Monoclinic HfNbTi2C4 from first principles

The starting structure is that of TiC (Fm-3m), with 1/4 of the Ti replaced by Nb and 1/4 of the Ti replaced by Hf in one ordered arrangement.

Method
Structure relaxed by r2SCAN in our DFT code. Relaxed separately: PBEsol (our DFT code) and the machine-learned potential SevenNet-0.

Computing times, on virtual CPUs of a shared AMD EPYC server
Method | k-points | One run
r2SCAN (our DFT code) | 13×13×8 | 2 min on 2 CPUs
r2SCAN (VASP) | 13×13×8 | not given
PBEsol (our DFT code) | 13×13×8 | 2.1 min on 1 CPU
r2SCAN+D3(BJ)-ATM (our DFT code) | 13×13×8 | 2.4 min on 1 CPU
HSE06 (our DFT code) | 12×12×8 | 67 s on 12 CPUs
SevenNet-0 | n/a | under 1 s on 1 CPU
One run is the wall time to compute the 8-atom cell from scratch, at fixed geometry with those k-points, plus any analysis of its bands, orbitals and charges, which differs between methods.

The formation energy's elemental references include diamond-cubic C. The density of states is a broadened average over interpolated bands, and can be 20% or more from the value at the Fermi level itself.

Structure
The crystal is monoclinic (Cm). Its primitive cell in fractional coordinates:
a, b, c = 5.456, 5.456, 5.446 Å; α, β, γ = 99.59°, 99.59°, 33.55°
C 0.1215 0.1215 0.3836
C 0.6248 0.6248 0.8655
C 0.3774 0.3774 0.1212
C 0.8768 0.8768 0.6303
Ti 0.5008 0.5008 0.5028
Ti 0.2483 0.2483 0.7487
Nb 0.9994 0.9994 0.9953
Hf 0.7509 0.7509 0.2527

Stability
At 0 K, PBEsol finds no imaginary vibration at the zone centre.

Properties
Property | r2SCAN | PBEsol | SevenNet-0
Formation energy (eV/atom) | −0.985 | −0.874 | −0.850
Volume per atom (Å³) | 11.03 | 10.78 | 11.15
Bulk modulus (GPa) | n/a | 273 | 261
Density of states at E_F (states/eV per atom) | 0.22 | 0.24 | n/a
Shear modulus (GPa) | n/a | 201 | 138
Debye temperature from elasticity (K) | n/a | 747 | 627
Highest phonon at Γ (cm⁻¹) | n/a | 735 | 669

It has no band gap in r2SCAN, and the states at the Fermi level are mainly Ti d, C p and Nb d. It has none in HSE06 either.